Computed properties of Mo2Ni3Ag3 (Pm)

The starting structure is that of Ni3Fe (Pmmn), with Fe replaced by Mo and half of the Ni replaced by Ag in one ordered arrangement.

Method
VASP relaxed the cell in PBEsol, with PBE PAW potentials (Ni, Mo_sv, Ag), a 450 eV cutoff, Gaussian smearing of 0.1 eV. A copy was also relaxed with the machine-learned potential PET-OMat-S.

Computing times, on virtual CPUs of a shared server
Method | k-points | One run
PBEsol (VASP) | 8×9×7 | 3 min on 2 CPUs
revTPSS (VASP) | 8×9×7 | 3.7 min on 8 CPUs
PET-OMat-S | n/a | under 1 s on 1 CPU
One run is the wall time to compute the 8-atom cell from scratch, at fixed geometry with those k-points, plus any analysis of its bands, orbitals and charges, which differs between methods.

The density of states is a broadened average over interpolated bands, and can be 20% or more from the value at the Fermi level itself. The properties listed below are for a state with no moment on Ni. The k-mesh alone can make changes of about 3% in the density of states, so its trend here is hardly resolved.

Structure
The crystal is monoclinic (Pm). Its primitive cell in POSCAR format:
Mo2Ni3Ag3
1.0
0 4.7688 -0.0009
4.3553 0 0
0 -0.1146 -5.3653
Ni Mo Ag
3 2 3
Direct
0.1343 0 0.0077
0.8602 0.5 0.4964
0.6707 0 0.2446
0.8607 0.5 0.0275
0.1199 0 0.4664
0.3305 0.5 0.7545
0.6542 0 0.7463
0.3695 0.5 0.2566

Properties
Property | Method and value
Formation energy (eV/atom) | PBEsol gives 0.367, PET-OMat-S gives 0.396
Volume per atom (Å³) | PBEsol gives 13.93, PET-OMat-S gives 14.59
Bulk modulus (GPa) | PET-OMat-S gives 138
Density of states at E_F (states/eV per atom) | PBEsol gives 0.84

It has no band gap in PBEsol, and the states at the Fermi level are mainly Mo d and Ni d. The force field EAM has no result, as it relaxes the parent to another structure.

Stability
At 0 K, PET-OMat-S finds no imaginary vibration in a supercell of 64 atoms. In PBEsol it is unstable against its elements.